Relaxed structures: Mn3Co

The outermost plane of Co on both faces of a (0001) film of Mn3Co was replaced by Ni, Ru or Ir. The film has 16 atoms in its cell. They relaxed, at the in-plane lattice that an earlier step gave it.

A (0001) film of Mn3Co, about 8 Å thick, relaxed in PBEsol:
16
Lattice="4.9059 0 0 -2.4529 4.2486 0 0 0 18.8454" pbc="T T F"
Co 2.453 1.416 6.513
Mn 0 1.403 6.59
Mn -1.238 3.547 6.59
Mn 1.238 3.547 6.59
Mn 1.183 0.683 8.394
Mn 3.722 0.683 8.394
Mn 2.453 2.882 8.394
Co 0 2.832 8.475
Co 2.453 1.416 10.37
Mn 0 1.367 10.451
Mn -1.269 3.565 10.451
Mn 1.269 3.565 10.451
Mn 1.215 0.701 12.255
Mn 3.691 0.701 12.255
Co 0 2.832 12.332
Mn 2.453 2.846 12.255

A (0001) film of Mn3Co, about 8 Å thick, relaxed in r2SCAN:
16
Lattice="4.9059 0 0 -2.4529 4.2486 0 0 0 18.8454" pbc="T T F"
Co 2.453 1.416 6.478
Mn 0 1.407 6.584
Mn -1.234 3.545 6.584
Mn 1.234 3.545 6.584
Mn 1.179 0.681 8.385
Mn 3.726 0.681 8.385
Mn 2.453 2.887 8.385
Co 0 2.832 8.47
Co 2.453 1.416 10.376
Mn 0 1.362 10.461
Mn -1.273 3.568 10.461
Mn 1.273 3.568 10.461
Mn 1.219 0.704 12.262
Mn 3.687 0.704 12.262
Mn 2.453 2.841 12.262
Co 0 2.832 12.368

A (0001) film of Mn3Co, about 8 Å thick, with Ni for the outermost Co, relaxed in PBEsol:
16
Lattice="4.9059 0 0 -2.4529 4.2486 0 0 0 18.8188" pbc="T T F"
Ni 2.453 1.416 6.447
Mn 0 1.382 6.588
Mn -1.256 3.558 6.588
Mn 1.256 3.558 6.588
Mn 1.18 0.681 8.391
Mn 3.726 0.681 8.391
Mn 2.453 2.886 8.391
Co 0 2.832 8.478
Co 2.453 1.416 10.341
Mn 0 1.363 10.428
Mn -1.273 3.567 10.428
Mn 1.273 3.567 10.428
Mn 1.197 0.691 12.231
Mn 3.709 0.691 12.231
Mn 2.453 2.867 12.231
Ni 0 2.832 12.372

A (0001) film of Mn3Co, about 8 Å thick, with Ni for the outermost Co, relaxed in r2SCAN:
16
Lattice="4.9059 0 0 -2.4529 4.2486 0 0 0 18.8188" pbc="T T F"
Ni 2.453 1.416 6.413
Mn 0 1.388 6.581
Mn -1.25 3.554 6.581
Mn 1.25 3.554 6.581
Mn 1.176 0.679 8.382
Mn 3.73 0.679 8.382
Mn 2.453 2.89 8.382
Co 0 2.832 8.474
Co 2.453 1.416 10.345
Mn 0 1.358 10.437
Mn -1.277 3.569 10.437
Mn 1.277 3.569 10.437
Mn 1.202 0.694 12.238
Mn 3.703 0.694 12.238
Mn 2.453 2.86 12.238
Ni 0 2.832 12.405

A (0001) film of Mn3Co, about 8 Å thick, with Ru for the outermost Co, relaxed in PBEsol:
16
Lattice="4.9059 0 0 -2.4529 4.2486 0 0 0 18.8188" pbc="T T F"
Ru 2.453 1.416 6.331
Mn 0 1.41 6.564
Mn -1.232 3.544 6.564
Mn 1.232 3.544 6.564
Mn 1.183 0.683 8.381
Mn 3.723 0.683 8.381
Co 0 2.832 8.431
Mn 2.453 2.883 8.381
Mn 0 1.366 10.438
Co 2.453 1.416 10.387
Mn -1.27 3.566 10.438
Mn 1.27 3.566 10.438
Mn 1.221 0.705 12.255
Mn 3.685 0.705 12.255
Mn 2.453 2.839 12.255
Ru 0 2.832 12.488

A (0001) film of Mn3Co, about 8 Å thick, with Ru for the outermost Co, relaxed in r2SCAN:
16
Lattice="4.9059 0 0 -2.4529 4.2486 0 0 0 18.8188" pbc="T T F"
Ru 2.453 1.416 6.279
Mn 0 1.408 6.559
Mn -1.234 3.545 6.559
Mn 1.234 3.545 6.559
Mn 1.18 0.681 8.374
Mn 3.726 0.681 8.374
Co 0 2.832 8.428
Mn 2.453 2.887 8.374
Mn 0 1.362 10.445
Co 2.453 1.416 10.39
Mn -1.273 3.568 10.445
Mn 1.273 3.568 10.445
Mn 1.219 0.704 12.26
Mn 3.687 0.704 12.26
Mn 2.453 2.841 12.26
Ru 0 2.832 12.54

A (0001) film of Mn3Co, about 8 Å thick, with Ir for the outermost Co, relaxed in PBEsol:
16
Lattice="4.9059 0 0 -2.4529 4.2486 0 0 0 18.8188" pbc="T T F"
Ir 2.453 1.416 6.352
Mn 0 1.407 6.556
Mn -1.234 3.545 6.556
Mn 1.234 3.545 6.556
Mn 1.172 0.677 8.389
Mn 3.734 0.677 8.389
Co 0 2.832 8.441
Mn 2.453 2.895 8.389
Mn 0 1.353 10.43
Co 2.453 1.416 10.377
Mn -1.281 3.572 10.43
Mn 1.281 3.572 10.43
Mn 1.218 0.703 12.262
Mn 3.687 0.703 12.262
Mn 2.453 2.842 12.262
Ir 0 2.832 12.467

A (0001) film of Mn3Co, about 8 Å thick, with Ir for the outermost Co, relaxed in r2SCAN:
16
Lattice="4.9059 0 0 -2.4529 4.2486 0 0 0 18.8188" pbc="T T F"
Ir 2.453 1.416 6.283
Mn 0 1.408 6.56
Mn -1.234 3.545 6.56
Mn 1.234 3.545 6.56
Mn 1.168 0.674 8.38
Mn 3.738 0.674 8.38
Co 0 2.832 8.443
Mn 2.453 2.9 8.38
Mn 0 1.348 10.439
Co 2.453 1.416 10.376
Mn -1.285 3.574 10.439
Mn 1.285 3.574 10.439
Mn 1.219 0.704 12.259
Mn 3.687 0.704 12.259
Mn 2.453 2.841 12.259
Ir 0 2.832 12.535
